Relaxed structures: Ag

In pure Ag, one Ag atom in 36 was replaced by B, Si or Ge. All runs used one cell of 36 atoms, in which the atoms and the lattice relaxed.

B substituting for Ag in Ag (P63/mmc), 1 in 36, relaxed in r2SCAN (VASP):
36
Lattice="8.7002 -0.0289 -0.0001 -4.3751 7.5779 0 -0.0001 0 9.5112" pbc="T T T"
Ag 2.887 1.62 1.075
Ag 5.801 1.646 1.141
Ag 1.389 4.214 1.075
Ag -0.04 6.711 1.144
Ag 2.869 6.724 1.141
Ag -1.475 4.158 1.165
Ag 4.327 4.181 1.151
Ag -2.969 6.745 1.165
B 1.184 2.366 2.192
Ag 4.324 0.796 3.517
Ag 7.229 0.805 3.486
Ag 2.849 3.328 3.547
Ag 5.725 3.31 3.535
Ag 4.272 5.827 3.535
Ag -1.516 5.859 3.541
Ag 1.395 5.871 3.517
Ag 1.393 0.73 3.586
Ag -0.129 3.366 3.586
Ag 2.873 1.645 5.911
Ag 5.774 1.64 5.896
Ag -0.032 1.664 5.929
Ag -1.507 4.193 5.937
Ag 1.404 4.19 5.911
Ag 4.299 4.165 5.916
Ag -2.954 6.7 5.937
Ag -0.057 6.702 5.897
Ag 2.85 6.704 5.896
Ag 1.399 0.813 8.297
Ag 4.33 0.802 8.266
Ag 7.23 0.805 8.297
Ag -0.054 3.329 8.297
Ag 2.851 3.329 8.264
Ag 5.757 3.318 8.294
Ag -1.508 5.864 8.322
Ag 1.402 5.873 8.266
Ag 4.295 5.85 8.294

B substituting for Ag in Ag (P63/mmc), 1 in 36, relaxed in PBEsol (VASP):
36
Lattice="8.5751 -0.0375 -0.0057 -4.32 7.4825 0 -0.0061 -0.0036 9.3886" pbc="T T T"
Ag 2.852 1.604 1.068
Ag 5.724 1.622 1.123
Ag 4.267 4.125 1.13
Ag 1.376 4.161 1.068
Ag -0.041 6.626 1.13
Ag 2.828 6.639 1.123
Ag -1.45 4.108 1.152
Ag -2.927 6.665 1.152
B 1.113 2.304 2.124
Ag 7.123 0.785 3.438
Ag 1.369 0.718 3.537
Ag 4.256 0.779 3.47
Ag -0.132 3.319 3.537
Ag 2.782 3.268 3.485
Ag 5.63 3.258 3.485
Ag 4.198 5.738 3.485
Ag -1.506 5.78 3.494
Ag 1.364 5.789 3.47
Ag 2.827 1.62 5.833
Ag 5.687 1.612 5.815
Ag 1.378 4.131 5.833
Ag 4.229 4.103 5.832
Ag -0.065 6.612 5.82
Ag 2.801 6.612 5.815
Ag -0.034 1.642 5.853
Ag -1.492 4.139 5.862
Ag -2.92 6.614 5.862
Ag 1.374 0.8 8.194
Ag 4.262 0.784 8.159
Ag 7.12 0.784 8.185
Ag -0.059 3.282 8.194
Ag 2.803 3.28 8.155
Ag 5.665 3.265 8.182
Ag -1.497 5.786 8.216
Ag 1.371 5.791 8.159
Ag 4.222 5.765 8.182

Si substituting for Ag in Ag (P63/mmc), 1 in 36, relaxed in r2SCAN (VASP):
{"group": "P-6m2", "cell": {"a": 8.698, "c": 9.474}, "sites": [["Ag", "1b", 0, 0, 0.5], ["Ag", "1c", "1/3", "2/3", 0], ["Ag", "1d", "1/3", "2/3", 0.5], ["Ag", "1e", "2/3", "1/3", 0], ["Ag", "1f", "2/3", "1/3", 0.5], ["Ag", "6l", 0.3322, 0.0005, 0], ["Ag", "6m", 0.0011, 0.3327, 0.5], ["Ag", "6n", 0.1101, 0.2202, 0.2468], ["Ag", "6n", 0.1108, 0.5554, 0.2502], ["Ag", "6n", 0.4453, 0.2226, 0.2516], ["Si", "1a", 0, 0, 0]]}

Si substituting for Ag in Ag (P63/mmc), 1 in 36, relaxed in PBEsol (VASP):
{"group": "P-6m2", "cell": {"a": 8.575, "c": 9.366}, "sites": [["Ag", "1b", 0, 0, 0.5], ["Ag", "1c", "1/3", "2/3", 0], ["Ag", "1d", "1/3", "2/3", 0.5], ["Ag", "1e", "2/3", "1/3", 0], ["Ag", "1f", "2/3", "1/3", 0.5], ["Ag", "6l", 0.3316, 0.0005, 0], ["Ag", "6m", 0.0008, 0.333, 0.5], ["Ag", "6n", 0.1101, 0.2202, 0.2471], ["Ag", "6n", 0.1109, 0.5554, 0.2498], ["Ag", "6n", 0.4451, 0.2225, 0.251], ["Si", "1a", 0, 0, 0]]}

Ge substituting for Ag in Ag (P63/mmc), 1 in 36, relaxed in r2SCAN (VASP):
{"group": "P-6m2", "cell": {"a": 8.711, "c": 9.49}, "sites": [["Ag", "1b", 0, 0, 0.5], ["Ag", "1c", "1/3", "2/3", 0], ["Ag", "1d", "1/3", "2/3", 0.5], ["Ag", "1e", "2/3", "1/3", 0], ["Ag", "1f", "2/3", "1/3", 0.5], ["Ag", "6l", 0.3339, 0.0001, 0], ["Ag", "6m", 0.0006, 0.3331, 0.5], ["Ag", "6n", 0.1109, 0.5554, 0.2504], ["Ag", "6n", 0.111, 0.2221, 0.2494], ["Ag", "6n", 0.445, 0.2225, 0.2511], ["Ge", "1a", 0, 0, 0]]}

Ge substituting for Ag in Ag (P63/mmc), 1 in 36, relaxed in PBEsol (VASP):
{"group": "P-6m2", "cell": {"a": 8.587, "c": 9.383}, "sites": [["Ag", "1b", 0, 0, 0.5], ["Ag", "1c", "1/3", "2/3", 0], ["Ag", "1d", "1/3", "2/3", 0.5], ["Ag", "1e", "2/3", "1/3", 0], ["Ag", "1f", "2/3", "1/3", 0.5], ["Ag", "6l", 0.3334, 0.0001, 0], ["Ag", "6m", 0.0004, 0.3333, 0.5], ["Ag", "6n", 0.111, 0.5555, 0.2501], ["Ag", "6n", 0.111, 0.222, 0.2496], ["Ag", "6n", 0.4448, 0.2224, 0.2507], ["Ge", "1a", 0, 0, 0]]}
